Relaxed structures: In2GaN3

In In2GaN3, a fraction x of the Ga atoms was replaced by Al. Every composition used one cell of 12 atoms with 2 of these sites, and the atoms and the lattice relaxed.

In2GaN3 (Pm), relaxed in HSE06 (our DFT code):
{"group": "Pm", "cell": {"a": 5.919, "b": 3.4, "c": 8.356, "beta": 90.29}, "sites": [["Ga", "1a", 0.3365, 0, 0.3334], ["Ga", "1a", 0.664, 0, 0.6653], ["In", "1a", 0.0013, 0, 0.9992], ["In", "1b", 0.1713, 0.5, 0.6578], ["In", "1b", 0.5005, 0.5, 0.0005], ["In", "1b", 0.8288, 0.5, 0.342], ["N", "1a", 0.3353, 0, 0.0987], ["N", "1a", 0.6437, 0, 0.4304], ["N", "1a", 0.9812, 0, 0.74], ["N", "1b", 0.186, 0.5, 0.4019], ["N", "1b", 0.5179, 0.5, 0.7421], ["N", "1b", 0.8335, 0.5, 0.0886]]}

In2GaN3 (Pm), relaxed in r2SCAN (our DFT code):
{"group": "Pm", "cell": {"a": 5.934, "b": 3.404, "c": 8.375, "beta": 90.36}, "sites": [["Ga", "1a", 0.3366, 0, 0.3334], ["Ga", "1a", 0.6637, 0, 0.6652], ["In", "1a", 0.0016, 0, 0.999], ["In", "1b", 0.1714, 0.5, 0.6576], ["In", "1b", 0.5005, 0.5, 0.0004], ["In", "1b", 0.8288, 0.5, 0.3424], ["N", "1a", 0.3355, 0, 0.0996], ["N", "1a", 0.6426, 0, 0.431], ["N", "1a", 0.9799, 0, 0.7395], ["N", "1b", 0.187, 0.5, 0.4012], ["N", "1b", 0.5188, 0.5, 0.7417], ["N", "1b", 0.8336, 0.5, 0.0889]]}

In2GaN3 (Pm), relaxed in SOGGA11 (VASP):
{"group": "Pm", "cell": {"a": 5.938, "b": 3.412, "c": 8.392, "beta": 90.22}, "sites": [["Ga", "1a", 0.3361, 0, 0.3341], ["Ga", "1a", 0.6638, 0, 0.667], ["In", "1a", 0.0024, 0, 0.9984], ["In", "1b", 0.1729, 0.5, 0.6558], ["In", "1b", 0.5008, 0.5, 0.0004], ["In", "1b", 0.8264, 0.5, 0.3427], ["N", "1a", 0.3358, 0, 0.1005], ["N", "1a", 0.64, 0, 0.4331], ["N", "1a", 0.9804, 0, 0.7385], ["N", "1b", 0.1868, 0.5, 0.3991], ["N", "1b", 0.5204, 0.5, 0.7415], ["N", "1b", 0.8343, 0.5, 0.0889]]}

In2GaN3 (Pm), relaxed in HISS (our DFT code):
{"group": "Pm", "cell": {"a": 5.877, "b": 3.374, "c": 8.297, "beta": 90.31}, "sites": [["Ga", "1a", 0.3366, 0, 0.3333], ["Ga", "1a", 0.6641, 0, 0.6653], ["In", "1a", 0.0012, 0, 0.9992], ["In", "1b", 0.1712, 0.5, 0.6578], ["In", "1b", 0.5006, 0.5, 0.0006], ["In", "1b", 0.8287, 0.5, 0.3419], ["N", "1a", 0.3352, 0, 0.0984], ["N", "1a", 0.6441, 0, 0.4303], ["N", "1a", 0.9815, 0, 0.7401], ["N", "1b", 0.1857, 0.5, 0.4021], ["N", "1b", 0.5175, 0.5, 0.7423], ["N", "1b", 0.8335, 0.5, 0.0886]]}

In4AlGaN6 (Pm), relaxed in HSE06 (our DFT code):
{"group": "Pm", "cell": {"a": 5.891, "b": 3.382, "c": 8.315, "beta": 90.26}, "sites": [["Al", "1a", 0.6643, 0, 0.6651], ["Ga", "1a", 0.3371, 0, 0.3336], ["In", "1a", 0.0008, 0, 0.999], ["In", "1b", 0.1719, 0.5, 0.6583], ["In", "1b", 0.5018, 0.5, 0.9977], ["In", "1b", 0.8269, 0.5, 0.3446], ["N", "1a", 0.3362, 0, 0.0975], ["N", "1a", 0.6424, 0, 0.4366], ["N", "1a", 0.9742, 0, 0.7381], ["N", "1b", 0.1858, 0.5, 0.4015], ["N", "1b", 0.5255, 0.5, 0.7375], ["N", "1b", 0.8331, 0.5, 0.0905]]}

In4AlGaN6 (Pm), relaxed in PBEsol (our DFT code):
{"group": "Pm", "cell": {"a": 5.896, "b": 3.383, "c": 8.322, "beta": 90.26}, "sites": [["Al", "1a", 0.6635, 0, 0.6654], ["Ga", "1a", 0.3372, 0, 0.3336], ["In", "1a", 0.0013, 0, 0.9987], ["In", "1b", 0.172, 0.5, 0.6584], ["In", "1b", 0.5017, 0.5, 0.9975], ["In", "1b", 0.8271, 0.5, 0.3448], ["N", "1a", 0.3363, 0, 0.0982], ["N", "1a", 0.6414, 0, 0.4367], ["N", "1a", 0.9737, 0, 0.7379], ["N", "1b", 0.1865, 0.5, 0.4011], ["N", "1b", 0.526, 0.5, 0.7372], ["N", "1b", 0.8332, 0.5, 0.0907]]}

In4AlGaN6 (Pm), relaxed in r2SCAN (our DFT code):
{"group": "Pm", "cell": {"a": 5.908, "b": 3.385, "c": 8.336, "beta": 90.34}, "sites": [["Al", "1a", 0.6637, 0, 0.6651], ["Ga", "1a", 0.3374, 0, 0.3337], ["In", "1a", 0.0014, 0, 0.9987], ["In", "1b", 0.1719, 0.5, 0.6582], ["In", "1b", 0.5018, 0.5, 0.9976], ["In", "1b", 0.8269, 0.5, 0.3448], ["N", "1a", 0.3364, 0, 0.0985], ["N", "1a", 0.6413, 0, 0.4372], ["N", "1a", 0.9728, 0, 0.7376], ["N", "1b", 0.1867, 0.5, 0.401], ["N", "1b", 0.5264, 0.5, 0.737], ["N", "1b", 0.8332, 0.5, 0.0907]]}

In4AlGaN6 (Pm), relaxed in SOGGA11 (VASP):
{"group": "Pm", "cell": {"a": 5.91, "b": 3.393, "c": 8.35, "beta": 90.22}, "sites": [["Al", "1a", 0.6644, 0, 0.6659], ["Ga", "1a", 0.3363, 0, 0.3346], ["In", "1a", 0.002, 0, 0.9983], ["In", "1b", 0.1739, 0.5, 0.6568], ["In", "1b", 0.5023, 0.5, 0.9975], ["In", "1b", 0.8242, 0.5, 0.345], ["N", "1a", 0.3369, 0, 0.0996], ["N", "1a", 0.6384, 0, 0.4392], ["N", "1a", 0.9729, 0, 0.7366], ["N", "1b", 0.1859, 0.5, 0.3992], ["N", "1b", 0.529, 0.5, 0.7364], ["N", "1b", 0.8339, 0.5, 0.0908]]}

In4AlGaN6 (Pm), relaxed in HISS (our DFT code):
{"group": "Pm", "cell": {"a": 5.852, "b": 3.359, "c": 8.26, "beta": 90.27}, "sites": [["Al", "1a", 0.6645, 0, 0.665], ["Ga", "1a", 0.3371, 0, 0.3335], ["In", "1a", 0.0007, 0, 0.9991], ["In", "1b", 0.1718, 0.5, 0.6582], ["In", "1b", 0.5017, 0.5, 0.9981], ["In", "1b", 0.827, 0.5, 0.3442], ["N", "1a", 0.3361, 0, 0.0973], ["N", "1a", 0.643, 0, 0.4359], ["N", "1a", 0.9753, 0, 0.7384], ["N", "1b", 0.1854, 0.5, 0.4018], ["N", "1b", 0.5243, 0.5, 0.7382], ["N", "1b", 0.8331, 0.5, 0.0902]]}

In2AlN3 (Pm), relaxed in HSE06 (our DFT code):
{"group": "Pm", "cell": {"a": 5.86, "b": 3.364, "c": 8.278, "beta": 90.23}, "sites": [["Al", "1a", 0.3361, 0, 0.3336], ["Al", "1a", 0.6635, 0, 0.6648], ["In", "1a", 0.0028, 0, 0.9985], ["In", "1b", 0.1736, 0.5, 0.6556], ["In", "1b", 0.5005, 0.5, 0.0001], ["In", "1b", 0.8266, 0.5, 0.345], ["N", "1a", 0.3364, 0, 0.1041], ["N", "1a", 0.6341, 0, 0.4352], ["N", "1a", 0.975, 0, 0.7366], ["N", "1b", 0.1919, 0.5, 0.3972], ["N", "1b", 0.5256, 0.5, 0.7391], ["N", "1b", 0.8338, 0.5, 0.0903]]}

In2AlN3 (Pm), relaxed in PBEsol (our DFT code):
{"group": "Pm", "cell": {"a": 5.865, "b": 3.367, "c": 8.288, "beta": 90.2}, "sites": [["Al", "1a", 0.3358, 0, 0.3339], ["Al", "1a", 0.6631, 0, 0.665], ["In", "1a", 0.0033, 0, 0.9982], ["In", "1b", 0.1737, 0.5, 0.6558], ["In", "1b", 0.5002, 0.5, 0.9995], ["In", "1b", 0.8268, 0.5, 0.3452], ["N", "1a", 0.3364, 0, 0.1044], ["N", "1a", 0.6335, 0, 0.4354], ["N", "1a", 0.9746, 0, 0.7366], ["N", "1b", 0.1924, 0.5, 0.3969], ["N", "1b", 0.5263, 0.5, 0.7387], ["N", "1b", 0.8338, 0.5, 0.0904]]}

In2AlN3 (Pm), relaxed in r2SCAN (our DFT code):
{"group": "Pm", "cell": {"a": 5.878, "b": 3.367, "c": 8.3, "beta": 90.33}, "sites": [["Al", "1a", 0.3362, 0, 0.3339], ["Al", "1a", 0.663, 0, 0.6646], ["In", "1a", 0.0035, 0, 0.9983], ["In", "1b", 0.1734, 0.5, 0.6556], ["In", "1b", 0.5004, 0.5, 0.9997], ["In", "1b", 0.8269, 0.5, 0.3452], ["N", "1a", 0.3367, 0, 0.1051], ["N", "1a", 0.633, 0, 0.4357], ["N", "1a", 0.9735, 0, 0.7362], ["N", "1b", 0.193, 0.5, 0.3968], ["N", "1b", 0.5264, 0.5, 0.7385], ["N", "1b", 0.8339, 0.5, 0.0904]]}

In2AlN3 (Pm), relaxed in HISS (our DFT code):
{"group": "Pm", "cell": {"a": 5.823, "b": 3.344, "c": 8.226, "beta": 90.23}, "sites": [["Al", "1a", 0.3363, 0, 0.3334], ["Al", "1a", 0.6638, 0, 0.6648], ["In", "1a", 0.0025, 0, 0.9987], ["In", "1b", 0.1733, 0.5, 0.6558], ["In", "1b", 0.5005, 0.5, 0.0002], ["In", "1b", 0.8268, 0.5, 0.3445], ["N", "1a", 0.3361, 0, 0.1033], ["N", "1a", 0.6355, 0, 0.4346], ["N", "1a", 0.9761, 0, 0.7371], ["N", "1b", 0.191, 0.5, 0.3979], ["N", "1b", 0.5244, 0.5, 0.7396], ["N", "1b", 0.8338, 0.5, 0.09]]}
